Relaxed structures: Sr

Films of Sr with (311) faces were cut to different thicknesses. Each has the bulk's composition, and bare surfaces. The in-plane lattice was held at the bulk's, and all atoms relaxed.

The (311) surface of Sr (Im-3m), 5.1 Å film, relaxed in PBEsol (VASP):
7
Lattice="6.6145 0 0 -3.3072 10.9689 0 0 0 17.3561" pbc="T T F"
Sr 3.307 3.624 6.764
Sr 3.307 8.338 6.761
Sr 0 1.645 8.68
Sr 0 5.983 8.678
Sr 0 10.321 8.676
Sr 3.307 3.628 10.595
Sr 3.307 8.342 10.592

The (311) surface of Sr (Im-3m), 6.5 Å film, relaxed in PBEsol (VASP):
9
Lattice="6.6145 0 0 -3.3072 10.9689 0 0 0 18.8081" pbc="T T F"
Sr 3.307 7.758 6.701
Sr 3.307 3.393 6.914
Sr 0 5.959 8.305
Sr 0 10.111 8.254
Sr 0 1.994 9.404
Sr 3.307 8.998 10.503
Sr 3.307 4.846 10.555
Sr 3.307 0.595 11.894
Sr 0 7.2 12.107

The (311) surface of Sr (Im-3m), 8.0 Å film, relaxed in PBEsol (VASP):
11
Lattice="6.6145 0 0 -3.3072 10.9689 0 0 0 20.2602" pbc="T T F"
Sr 3.307 7.487 6.59
Sr 3.307 3.308 7.365
Sr 0 9.997 8.029
Sr 0 5.927 8.71
Sr 0 1.837 9.335
Sr 3.307 8.975 10.13
Sr 3.307 5.144 10.925
Sr 3.307 1.053 11.55
Sr 0 7.952 12.231
Sr 0 3.672 12.895
Sr 3.307 10.462 13.67

The (311) surface of Sr (Im-3m), 9.4 Å film, relaxed in PBEsol (VASP):
13
Lattice="6.6145 0 0 -3.3072 10.9689 0 0 0 21.7122" pbc="T T F"
Sr 3.307 7.44 6.716
Sr 3.307 3.252 7.349
Sr 0 9.933 8.079
Sr 0 5.912 8.81
Sr 0 1.8 9.361
Sr 3.307 8.878 10.333
Sr 3.307 4.986 10.856
Sr 3.307 1.094 11.379
Sr 0 8.172 12.351
Sr 0 4.06 12.902
Sr 0 0.039 13.634
Sr 3.307 6.72 14.363
Sr 3.307 2.531 14.997
